Relaxed structures from a DFT study of interstitial Si in C (Fd-3m)

They can include metastable forms and reference structures, such as a clean host or a free molecule. Learned potentials proposed many of the starting structures, and made any amorphous part.

A periodic cell (C128Si, charge +2), relaxed in r2SCAN with forces of up to 0.22 eV/Å left:
129
Lattice="7.1195 -7.1195 0 7.1195 0 7.1195 0 -7.1195 7.1195" pbc="T T T"
C 6.711 -5.782 1.331
C 1.299 -0.408 1.337
C 4.264 -4.19 1.528
C 2.965 -2.089 1.479
C 7.528 -8.428 2.221
C 5.753 -6.648 2.211
C 2.137 -3.088 2.272
C 3.764 -5.053 2.387
C 6.65 -7.536 3.106
C 4.846 -5.803 3.142
C 8.453 -5.768 3.109
C 6.712 -3.991 3.124
C 1.281 -2.199 3.132
C 4.883 -2.208 3.101
C 3.103 -0.409 3.128
C 2.993 -3.991 3.195
C 7.541 -10.214 3.999
C 5.769 -8.433 3.991
C 9.326 -8.433 4.002
C 3.977 -6.684 4.024
C 7.547 -6.652 3.993
C 2.162 -4.894 4.042
C 5.753 -4.87 3.988
C 3.982 -3.112 4
C 6.683 -9.319 4.864
C 4.884 -7.547 4.887
C 8.442 -7.543 4.883
C 3.092 -5.778 4.907
C 6.65 -5.765 4.876
C 10.223 -5.787 4.869
C 1.318 -3.986 4.893
C 4.875 -3.989 4.887
C 8.418 -3.997 4.868
C 3.105 -2.203 4.886
C 6.656 -2.211 4.889
C 4.88 -0.427 4.888
C 5.83 -10.213 5.733
C 7.586 -12.002 5.752
C 9.343 -10.216 5.773
C 4.001 -8.427 5.768
C 7.565 -8.43 5.77
C 11.112 -8.435 5.777
C 2.209 -6.668 5.787
C 5.769 -6.65 5.774
C 9.325 -6.661 5.773
C 3.988 -4.881 5.781
C 7.527 -4.881 5.769
C 5.763 -3.098 5.776
C 10.082 -4.138 6.548
C 6.759 -11.096 6.596
C 5.051 -9.25 6.59
C 8.473 -9.314 6.655
C 3.101 -7.546 6.681
C 6.683 -7.523 6.66
C 10.223 -7.545 6.663
C 1.335 -5.771 6.668
C 4.88 -5.767 6.667
C 8.4 -5.792 6.66
C 12.001 -5.759 6.67
C 3.11 -3.986 6.667
C 6.647 -3.99 6.665
C 4.879 -2.207 6.666
C 8.415 -2.212 6.672
C 6.656 -0.429 6.671
C 5.94 -12.008 7.461
C 7.61 -10.197 7.538
Si 3.843 -10.115 7.455
C 9.256 -4.931 7.548
C 7.557 -13.782 7.556
C 9.344 -11.998 7.555
C 11.113 -10.216 7.557
C 2.161 -8.403 7.575
C 5.83 -8.392 7.553
C 9.342 -8.432 7.557
C 12.881 -8.436 7.558
C 3.993 -6.655 7.561
C 7.541 -6.659 7.555
C 11.1 -6.66 7.572
C 5.763 -4.878 7.558
C 7.528 -3.1 7.56
C 8.47 -11.103 8.443
C 5.463 -11.049 8.398
C 6.761 -9.254 8.437
C 10.229 -9.326 8.447
C 8.438 -7.553 8.447
C 4.886 -7.537 8.447
C 11.995 -7.547 8.449
C 3.107 -5.766 8.449
C 6.652 -5.769 8.447
C 4.88 -3.988 8.447
C 6.647 -2.204 8.45
C 10.11 -5.857 8.453
C 8.408 -3.993 8.452
C 9.332 -13.771 9.34
C 7.585 -11.998 9.339
C 11.112 -11.997 9.338
C 9.344 -10.215 9.338
C 12.882 -10.217 9.338
C 7.586 -8.411 9.342
C 11.107 -8.44 9.341
C 5.769 -6.655 9.341
C 7.53 -4.883 9.344
C 5.942 -10.115 9.351
C 3.984 -8.403 9.37
C 9.28 -6.703 9.353
C 10.226 -11.109 10.226
C 8.455 -9.327 10.231
C 11.999 -9.326 10.227
C 10.211 -7.567 10.238
C 6.662 -7.547 10.229
C 4.881 -5.768 10.228
C 8.411 -5.782 10.241
C 6.651 -3.987 10.229
C 11.109 -13.777 11.118
C 9.332 -11.999 11.111
C 12.888 -12 11.116
C 7.558 -10.214 11.122
C 11.112 -10.22 11.115
C 5.77 -8.438 11.12
C 9.329 -8.446 11.128
C 7.536 -6.666 11.127
C 12.005 -11.106 11.997
C 10.221 -9.34 12.005
C 8.437 -7.555 12.016
C 6.661 -5.769 12.008
C 12.889 -13.778 12.9
C 11.102 -12.029 12.863
C 9.28 -10.234 12.863
C 7.539 -8.439 12.899

A periodic cell (C128Si), relaxed in r2SCAN with forces of up to 0.16 eV/Å left:
129
Lattice="7.1195 -7.1195 0 7.1195 0 7.1195 0 -7.1195 7.1195" pbc="T T T"
C 6.67 -5.817 1.326
C 4.891 -4.038 1.321
C 3.112 -2.253 1.328
C 1.334 -0.472 1.328
C 7.546 -8.484 2.207
C 5.774 -6.709 2.213
C 3.992 -4.937 2.207
C 2.22 -3.142 2.215
C 6.66 -7.593 3.104
C 4.891 -5.825 3.103
C 8.448 -5.81 3.109
C 3.126 -4.078 3.067
C 6.679 -4.04 3.104
C 4.925 -2.273 3.071
C 1.303 -2.238 3.083
C 3.102 -0.452 3.087
C 9.234 -8.38 3.896
C 4.1 -3.285 3.859
C 7.549 -10.262 4.004
C 5.773 -8.482 3.999
C 3.999 -6.707 3.999
C 7.533 -6.688 3.999
C 2.219 -4.933 4.002
C 5.795 -4.949 3.996
C 5.039 -0.443 4.846
C 6.663 -9.372 4.891
C 4.888 -7.595 4.89
C 8.405 -7.554 4.882
C 3.112 -5.819 4.89
C 6.665 -5.814 4.885
C 10.223 -5.805 4.907
C 1.298 -4.071 4.906
C 4.926 -4.078 4.868
C 8.456 -4.033 4.889
Si 3.119 -2.307 4.856
C 6.706 -2.267 4.878
C 4.473 -1.503 5.635
C 7.543 -12.06 5.779
C 5.773 -10.263 5.781
C 3.998 -8.483 5.78
C 7.546 -8.481 5.784
C 2.222 -6.706 5.781
C 5.774 -6.704 5.78
C 9.239 -6.601 5.799
C 4.001 -4.936 5.776
C 7.546 -4.911 5.781
C 5.847 -3.198 5.779
C 9.225 -10.386 5.883
C 10.392 -8.259 6.062
C 6.659 -11.158 6.671
C 4.888 -9.372 6.67
C 8.403 -9.388 6.707
C 3.112 -7.594 6.671
C 6.66 -7.589 6.675
C 1.333 -5.82 6.673
C 4.889 -5.816 6.671
C 8.396 -5.756 6.68
C 12.004 -5.81 6.668
C 3.097 -4.067 6.692
C 6.692 -4.05 6.668
C 10.227 -4.027 6.673
C 5.039 -2.318 6.685
C 8.457 -2.253 6.671
C 6.69 -0.471 6.673
C 10.026 -7.341 6.887
C 11.123 -10.257 7.547
C 7.567 -13.825 7.56
C 9.344 -12.06 7.577
C 5.775 -12.046 7.555
C 3.999 -10.262 7.558
C 7.531 -10.266 7.575
C 2.222 -8.483 7.56
C 5.774 -8.483 7.561
C 12.93 -8.49 7.575
C 3.999 -6.704 7.561
C 7.53 -6.688 7.574
C 11.103 -6.64 7.611
C 5.775 -4.921 7.56
C 9.326 -4.901 7.57
C 7.564 -3.142 7.562
C 9.246 -8.466 7.651
C 11.999 -7.595 8.443
C 8.447 -11.157 8.453
C 6.665 -9.378 8.45
C 10.225 -9.357 8.452
C 4.888 -7.593 8.45
C 8.402 -7.58 8.502
C 3.108 -5.814 8.452
C 6.655 -5.805 8.459
C 10.229 -5.783 8.477
C 4.887 -4.029 8.45
C 8.447 -4.022 8.456
C 6.678 -2.248 8.456
C 9.345 -13.808 9.328
C 7.56 -12.046 9.338
C 11.117 -12.042 9.341
C 5.795 -10.266 9.318
C 9.34 -10.264 9.338
C 12.896 -10.259 9.34
C 4.001 -8.487 9.333
C 11.115 -8.479 9.34
C 5.775 -6.703 9.344
C 7.553 -4.917 9.347
C 7.548 -8.482 9.351
C 9.328 -6.693 9.359
C 10.231 -11.152 10.229
C 8.456 -9.374 10.228
C 12.007 -9.372 10.229
C 6.691 -7.595 10.216
C 10.228 -7.591 10.233
C 4.888 -5.812 10.238
C 8.447 -5.808 10.24
C 6.664 -4.03 10.233
C 11.126 -13.832 11.133
C 9.34 -12.042 11.118
C 12.897 -12.041 11.124
C 7.577 -10.27 11.111
C 11.117 -10.262 11.119
C 5.843 -8.482 11.073
C 9.341 -8.483 11.12
C 7.564 -6.702 11.122
C 12.007 -11.151 12.01
C 10.231 -9.372 12.009
C 8.457 -7.594 12.01
C 6.679 -5.806 12.017
C 12.935 -13.799 12.897
C 11.115 -12.037 12.903
C 9.341 -10.261 12.899
C 7.573 -8.486 12.897

A periodic cell (C128Si, net moment 2 μB), relaxed in r2SCAN with forces of up to 0.29 eV/Å left:
129
Lattice="7.1195 -7.1195 0 7.1195 0 7.1195 0 -7.1195 7.1195" pbc="T T T"
C 6.668 -5.82 1.324
C 4.888 -4.04 1.323
C 3.112 -2.253 1.33
C 1.333 -0.472 1.327
C 7.538 -8.483 2.204
C 5.767 -6.709 2.207
C 3.99 -4.928 2.216
C 2.218 -3.134 2.221
C 6.652 -7.591 3.102
C 4.888 -5.821 3.104
C 8.447 -5.812 3.108
C 3.127 -4.053 3.091
C 6.682 -4.041 3.103
C 4.939 -2.264 3.071
C 1.286 -2.233 3.077
C 3.1 -0.452 3.086
C 9.212 -8.372 3.882
C 4.124 -3.241 3.903
C 7.538 -10.261 4.003
C 5.768 -8.483 3.997
C 3.997 -6.704 3.999
C 7.527 -6.686 3.998
C 2.217 -4.923 4.011
C 5.796 -4.947 3.995
C 5.071 -0.464 4.813
C 6.655 -9.372 4.892
C 4.885 -7.594 4.889
C 8.391 -7.55 4.884
C 3.112 -5.814 4.891
C 6.663 -5.813 4.887
C 10.221 -5.82 4.915
C 1.285 -4.069 4.911
C 4.939 -4.074 4.88
C 8.461 -4.039 4.89
Si 3.051 -2.292 4.853
C 6.726 -2.272 4.872
C 4.542 -1.462 5.684
C 7.537 -12.061 5.78
C 5.768 -10.266 5.781
C 3.997 -8.484 5.78
C 7.533 -8.479 5.785
C 2.224 -6.703 5.782
C 5.769 -6.702 5.78
C 9.233 -6.609 5.819
C 4.002 -4.931 5.778
C 7.549 -4.915 5.785
C 5.873 -3.209 5.779
C 9.21 -10.383 5.89
C 10.47 -8.265 6.025
C 6.652 -11.162 6.673
C 4.885 -9.375 6.67
C 8.39 -9.38 6.714
C 3.112 -7.593 6.67
C 6.652 -7.587 6.677
C 1.333 -5.817 6.672
C 4.888 -5.814 6.673
C 8.391 -5.758 6.681
C 11.993 -5.827 6.662
C 3.101 -4.058 6.691
C 6.703 -4.056 6.669
C 10.227 -4.031 6.674
C 5.076 -2.334 6.679
C 8.462 -2.255 6.671
C 6.699 -0.473 6.672
C 9.986 -7.389 6.871
C 11.128 -10.247 7.537
C 7.569 -13.824 7.559
C 5.767 -12.056 7.554
C 9.345 -12.056 7.575
C 3.997 -10.264 7.559
C 7.526 -10.265 7.577
C 2.224 -8.482 7.56
C 5.769 -8.483 7.562
C 12.945 -8.495 7.573
C 3.997 -6.702 7.561
C 7.524 -6.686 7.577
C 11.075 -6.662 7.601
C 5.777 -4.92 7.561
C 9.323 -4.902 7.572
C 7.57 -3.143 7.564
C 9.231 -8.443 7.655
C 10.221 -9.348 8.444
C 11.993 -7.602 8.435
C 4.886 -4.026 8.447
C 8.447 -11.156 8.451
C 6.662 -9.377 8.451
C 4.888 -7.591 8.45
C 8.39 -7.582 8.507
C 3.108 -5.812 8.452
C 6.653 -5.803 8.46
C 10.22 -5.786 8.478
C 8.45 -4.022 8.461
C 6.68 -2.25 8.456
C 9.344 -13.807 9.327
C 7.56 -12.047 9.336
C 11.118 -12.042 9.341
C 5.795 -10.268 9.317
C 9.342 -10.263 9.333
C 12.893 -10.259 9.34
C 4.002 -8.485 9.333
C 11.112 -8.479 9.336
C 5.777 -6.702 9.344
C 7.553 -4.915 9.348
C 7.548 -8.479 9.35
C 9.323 -6.692 9.362
C 10.231 -11.155 10.228
C 8.46 -9.374 10.224
C 12.002 -9.372 10.227
C 6.702 -7.595 10.209
C 10.227 -7.59 10.232
C 4.886 -5.816 10.237
C 8.45 -5.803 10.242
C 6.659 -4.031 10.233
C 11.127 -13.845 11.137
C 9.343 -12.05 11.12
C 12.893 -12.044 11.124
C 7.587 -10.275 11.108
C 11.116 -10.265 11.118
C 5.87 -8.485 11.057
C 9.344 -8.484 11.119
C 7.569 -6.7 11.12
C 12.002 -11.156 12.011
C 10.232 -9.374 12.008
C 8.462 -7.592 12.009
C 6.68 -5.808 12.014
C 12.944 -13.81 12.889
C 11.112 -12.046 12.903
C 9.344 -10.264 12.899
C 7.583 -8.487 12.896

A periodic cell (C128Si, charge -2), relaxed in r2SCAN with forces of up to 0.11 eV/Å left:
129
Lattice="7.1195 -7.1195 0 7.1195 0 7.1195 0 -7.1195 7.1195" pbc="T T T"
C 6.671 -5.818 1.325
C 4.888 -4.042 1.323
C 3.111 -2.255 1.332
C 1.335 -0.472 1.33
C 7.54 -8.489 2.203
C 5.769 -6.71 2.208
C 3.983 -4.933 2.212
C 2.213 -3.139 2.218
C 6.657 -7.592 3.103
C 4.888 -5.821 3.102
C 8.45 -5.815 3.112
C 3.123 -4.064 3.081
C 6.681 -4.041 3.104
C 4.924 -2.273 3.079
C 1.288 -2.237 3.073
C 3.096 -0.467 3.099
C 9.216 -8.403 3.878
C 4.085 -3.26 3.885
C 7.541 -10.264 4
C 5.77 -8.484 3.996
C 3.996 -6.704 3.997
C 7.532 -6.693 4.004
C 2.213 -4.926 4.005
C 5.791 -4.944 3.997
C 5.085 -0.47 4.841
C 6.659 -9.372 4.891
C 4.886 -7.594 4.888
C 8.407 -7.564 4.887
C 3.111 -5.812 4.889
C 6.663 -5.813 4.885
C 10.226 -5.832 4.925
C 1.287 -4.072 4.908
C 4.924 -4.066 4.872
C 8.459 -4.041 4.889
C 6.722 -2.271 4.874
Si 3.112 -2.242 4.903
C 4.518 -1.488 5.655
C 7.538 -12.061 5.774
C 5.77 -10.267 5.78
C 3.997 -8.484 5.779
C 7.542 -8.482 5.781
C 2.224 -6.703 5.78
C 5.771 -6.702 5.78
C 9.249 -6.612 5.841
C 3.999 -4.925 5.774
C 7.545 -4.913 5.787
C 5.867 -3.194 5.782
C 9.213 -10.387 5.859
C 10.42 -8.261 6.033
C 6.656 -11.161 6.671
C 4.886 -9.375 6.67
C 8.405 -9.378 6.699
C 3.113 -7.593 6.671
C 6.656 -7.59 6.674
C 1.335 -5.814 6.672
C 4.885 -5.811 6.669
C 8.384 -5.753 6.681
C 11.996 -5.828 6.665
C 6.698 -4.052 6.662
C 3.096 -4.044 6.676
C 10.226 -4.034 6.674
C 5.09 -2.303 6.672
C 8.461 -2.256 6.671
C 6.702 -0.47 6.674
C 9.997 -7.367 6.896
C 11.128 -10.221 7.518
C 7.573 -13.823 7.56
C 5.768 -12.055 7.553
C 9.35 -12.049 7.571
C 3.996 -10.266 7.559
C 7.532 -10.26 7.57
C 2.224 -8.484 7.561
C 5.771 -8.483 7.562
C 12.949 -8.494 7.575
C 3.998 -6.701 7.562
C 7.521 -6.686 7.578
C 11.074 -6.656 7.607
C 5.773 -4.917 7.559
C 9.318 -4.903 7.572
C 7.566 -3.144 7.563
C 9.247 -8.421 7.652
C 8.45 -11.151 8.448
C 10.225 -9.338 8.431
C 11.996 -7.599 8.435
C 4.884 -4.023 8.442
C 6.662 -9.379 8.451
C 4.885 -7.594 8.453
C 8.381 -7.582 8.511
C 3.108 -5.811 8.452
C 6.648 -5.805 8.459
C 10.221 -5.788 8.476
C 8.448 -4.022 8.458
C 6.68 -2.244 8.455
C 9.35 -13.812 9.333
C 7.564 -12.046 9.337
C 11.122 -12.043 9.34
C 5.791 -10.266 9.32
C 9.347 -10.257 9.328
C 12.893 -10.259 9.336
C 3.999 -8.49 9.339
C 11.113 -8.478 9.332
C 5.773 -6.705 9.346
C 7.55 -4.917 9.347
C 7.544 -8.477 9.351
C 9.317 -6.692 9.361
C 10.231 -11.156 10.227
C 8.459 -9.374 10.222
C 12.003 -9.371 10.224
C 6.696 -7.602 10.212
C 10.226 -7.59 10.229
C 4.883 -5.821 10.241
C 8.447 -5.806 10.242
C 6.657 -4.031 10.232
C 9.347 -12.055 11.126
C 12.893 -12.047 11.124
C 7.586 -10.274 11.109
C 11.117 -10.266 11.117
C 5.865 -8.482 11.071
C 9.344 -8.484 11.117
C 7.565 -6.701 11.12
C 11.128 -13.863 11.16
C 12.003 -11.158 12.012
C 10.232 -9.375 12.008
C 8.461 -7.592 12.008
C 6.679 -5.809 12.02
C 12.948 -13.808 12.889
C 11.114 -12.05 12.905
C 9.344 -10.266 12.899
C 7.581 -8.487 12.896

A periodic cell (C280Si, charge +2), relaxed in r2SCAN:
281
Lattice="0 -7.1195 10.6792 -7.1195 -10.6792 0 10.6792 0 -7.1195" pbc="T T T"
C 4.004 -10.229 -6.675
C 9.345 -1.328 -6.678
C 3.117 -9.339 -5.787
C 4.897 -7.564 -5.786
C 6.687 -5.784 -5.794
C 8.486 -4.001 -5.811
C 8.464 -0.435 -5.792
C 2.233 -10.227 -4.898
C 4.007 -8.451 -4.895
C 5.793 -6.675 -4.896
C 7.621 -4.897 -4.937
C 5.856 -3.109 -4.948
C 9.359 -3.109 -4.899
C 7.588 -1.322 -4.906
C 6.785 -3.991 -4.087
C 5.071 -2.144 -4.087
C 3.127 -11.113 -4.006
C 1.345 -9.335 -4.01
C 4.897 -9.338 -4.003
C 3.112 -7.565 -4.009
C 6.681 -7.564 -4.002
C 4.901 -5.777 -4.007
C 8.491 -2.206 -4.016
C 6.713 -0.408 -4.014
C 5.965 -4.909 -3.218
Si 3.861 -3.016 -3.217
C 2.249 -11.999 -3.117
C 0.468 -10.214 -3.117
C 4.012 -10.227 -3.114
C 2.224 -8.454 -3.114
C 5.786 -8.451 -3.114
C 0.413 -6.701 -3.118
C 3.995 -6.678 -3.101
C 7.594 -6.69 -3.121
C 2.147 -4.956 -3.128
C 7.628 -3.09 -3.135
C 5.854 -1.283 -3.12
C 5.488 -3.954 -2.27
C 3.13 -12.896 -2.224
C -2.219 -11.113 -2.225
C 1.371 -11.095 -2.226
C 4.899 -11.119 -2.224
C -0.449 -9.348 -2.225
C 3.123 -9.337 -2.223
C 1.3 -7.596 -2.224
C 4.892 -7.563 -2.222
C 2.998 -5.88 -2.221
C -0.462 -5.795 -2.227
C 6.738 -5.806 -2.222
C 1.302 -4.013 -2.222
C 8.486 -3.997 -2.226
C 6.786 -2.14 -2.235
C 2.977 -2.102 -2.076
C 4.28 -4.21 -2.023
C 2.246 -13.786 -1.332
C 0.504 -11.969 -1.331
C 4.015 -12.01 -1.333
C -1.333 -10.232 -1.331
C 2.243 -10.221 -1.331
C 5.787 -10.232 -1.334
C -3.116 -8.455 -1.334
C 0.428 -8.471 -1.33
C 4.005 -8.455 -1.329
C 7.563 -8.453 -1.337
C -1.343 -6.682 -1.335
C 2.162 -6.733 -1.32
C 5.774 -6.668 -1.341
C 0.425 -4.905 -1.331
C 7.607 -4.897 -1.328
C 2.149 -3.104 -1.278
C 5.965 -3.009 -1.317
C 3.997 -1.297 -1.298
C 3.776 -5.071 -1.159
C 3.126 -14.681 -0.443
C 1.362 -12.891 -0.44
C 4.9 -12.902 -0.444
C -4.007 -11.097 -0.417
C -0.435 -11.117 -0.444
C 3.127 -11.119 -0.442
C -2.227 -9.342 -0.441
C 1.333 -9.349 -0.44
C 4.897 -9.344 -0.443
C -4.004 -7.565 -0.446
C -0.456 -7.572 -0.441
C 3.1 -7.587 -0.432
C 6.673 -7.559 -0.446
C -2.225 -5.788 -0.449
C 1.301 -5.802 -0.43
C 4.861 -5.824 -0.404
C 8.474 -5.787 -0.44
C -0.452 -4.006 -0.446
C 2.998 -4.008 -0.35
C 6.739 -4.005 -0.419
C 1.287 -2.217 -0.411
C 4.899 -2.223 -0.45
C 4.012 -13.792 0.446
C -1.33 -12.012 0.447
C 2.24 -12.009 0.45
C 5.788 -12.014 0.444
C 4.01 -10.234 0.448
C -4.893 -8.451 0.447
C -1.338 -8.458 0.448
C 5.783 -8.454 0.446
C -3.112 -6.678 0.441
C 7.564 -6.67 0.441
C -1.326 -4.899 0.435
C 5.773 -4.885 0.44
C 9.352 -4.889 0.448
C 0.474 -13.784 0.462
C -3.117 -10.221 0.459
C 0.447 -10.235 0.451
C 2.219 -8.467 0.455
C 0.43 -6.687 0.454
C 3.992 -6.708 0.48
C 2.162 -4.91 0.503
C 0.421 -3.113 0.465
C 3.992 -3.128 0.451
C 2.215 -1.328 0.457
C 1.348 -14.682 1.343
C -4.012 -12.9 1.34
C -0.442 -12.904 1.336
C 3.124 -12.903 1.337
C -5.786 -11.116 1.341
C -2.228 -11.123 1.336
C 1.337 -11.127 1.337
C 4.9 -11.125 1.334
C 3.115 -9.351 1.341
C -4.005 -9.336 1.343
C -0.446 -9.347 1.337
C 6.676 -9.343 1.331
C -2.225 -7.566 1.337
C 1.33 -7.572 1.342
C 4.89 -7.579 1.349
C 8.452 -7.56 1.331
C -0.447 -5.79 1.339
C 6.672 -5.781 1.329
C 10.231 -5.777 1.335
C 4.888 -4.005 1.337
C -0.448 -2.217 1.34
C 3.098 -5.797 1.359
C 1.301 -4.006 1.368
C 4.005 -15.573 2.223
C -1.338 -13.793 2.223
C 2.233 -13.794 2.226
C -6.671 -12.008 2.227
C -3.118 -12.013 2.225
C 0.443 -12.015 2.224
C 4.011 -12.015 2.224
C -4.894 -10.228 2.229
C -1.339 -10.236 2.222
C 2.226 -10.24 2.227
C 5.789 -10.235 2.221
C -3.113 -8.453 2.228
C 0.445 -8.461 2.229
C 4.005 -8.465 2.234
C 7.566 -8.451 2.217
C -1.327 -6.682 2.225
C 2.217 -6.685 2.239
C 5.782 -6.673 2.222
C 9.339 -6.668 2.223
C 0.432 -4.9 2.243
C 3.998 -4.898 2.23
C 7.562 -4.891 2.222
C 2.217 -3.116 2.233
C 1.332 -16.46 3.11
C -0.449 -14.683 3.111
C 3.118 -14.689 3.109
C -5.783 -12.899 3.119
C -2.231 -12.905 3.112
C 1.333 -12.909 3.108
C 4.9 -12.907 3.109
C -4.007 -11.122 3.116
C -0.457 -11.127 3.106
C 3.116 -11.13 3.111
C 6.682 -11.123 3.105
C 1.333 -9.351 3.114
C -2.226 -9.346 3.116
C 4.899 -9.349 3.114
C 8.463 -9.339 3.101
C -0.441 -7.571 3.117
C 3.114 -7.572 3.121
C 6.679 -7.558 3.105
C -2.201 -5.789 3.107
C 1.331 -5.79 3.125
C 4.894 -5.783 3.112
C -0.442 -4.002 3.122
C 3.111 -4.005 3.119
C -1.337 -15.572 4.001
C 2.224 -15.574 4
C -3.119 -13.795 4.004
C 0.44 -13.795 4
C 4.008 -13.806 3.991
C -4.893 -12.011 4.007
C -1.344 -12.017 3.999
C 2.22 -12.023 3.992
C 5.794 -12.017 3.996
C -3.118 -10.234 4.004
C 0.428 -10.241 3.989
C 4.01 -10.241 4
C 7.588 -10.231 3.981
C -1.331 -8.461 4.004
C 2.224 -8.46 4.007
C 5.795 -8.45 3.991
C 0.447 -6.681 4.011
C 4.004 -6.672 4
C 7.565 -6.67 4
C -1.32 -4.896 4.006
C 2.223 -4.897 4.009
C 0.452 -3.112 4.008
C -0.444 -16.458 4.887
C -2.231 -14.686 4.892
C 1.33 -14.688 4.887
C -4.006 -12.904 4.894
C -0.46 -12.911 4.887
C 3.113 -12.933 4.866
C -2.23 -11.125 4.892
C 1.298 -11.136 4.863
C 4.906 -11.126 4.881
C -0.45 -9.351 4.892
C 3.116 -9.356 4.887
C -4.005 -9.342 4.895
C 6.715 -9.335 4.857
C -2.212 -7.574 4.896
C 1.336 -7.571 4.9
C 4.907 -7.551 4.878
C -0.436 -5.787 4.898
C 3.115 -5.786 4.895
C 1.339 -4.003 4.897
C 3.999 -12.051 5.745
C 2.173 -10.257 5.741
C -3.117 -15.575 5.784
C 0.443 -15.573 5.78
C -4.892 -13.794 5.785
C -1.346 -13.8 5.78
C 2.215 -13.806 5.777
C -3.118 -12.015 5.783
C 0.42 -12.026 5.774
C -1.343 -10.237 5.782
C 0.438 -8.458 5.784
C 4.021 -8.437 5.764
C -1.327 -6.678 5.785
C 2.225 -6.676 5.785
C 5.793 -6.664 5.779
C 0.452 -4.894 5.786
C 2.975 -11.276 6.549
C -2.227 -16.464 6.672
C -4.005 -14.684 6.674
C -0.463 -14.696 6.67
C -2.232 -12.907 6.671
C 1.283 -12.942 6.666
C -4.004 -11.123 6.673
C -0.459 -11.13 6.67
C -2.229 -9.344 6.672
C 1.312 -9.35 6.675
C -0.447 -7.565 6.675
C 3.115 -7.559 6.682
C 1.336 -5.783 6.677
C -3.114 -17.351 7.566
C -4.893 -15.573 7.564
C -1.343 -15.58 7.563
C -3.117 -13.797 7.563
C -1.345 -12.019 7.562
C -3.116 -10.235 7.562
C 0.426 -10.239 7.564
C -1.341 -8.453 7.561
C 2.172 -8.414 7.582
C 0.431 -6.661 7.565
C -4.006 -16.461 8.457
C -5.781 -14.684 8.454
C -2.23 -14.688 8.453
C -4.004 -12.906 8.451
C -2.228 -11.125 8.451
C -0.455 -9.341 8.453
C 1.301 -7.534 8.462
C -4.891 -13.795 9.342
C -3.114 -12.017 9.339
C -1.336 -10.234 9.338
C -4.9 -17.342 9.351
C 0.424 -8.445 9.351
C -5.786 -16.457 10.238
C -0.454 -7.555 10.235
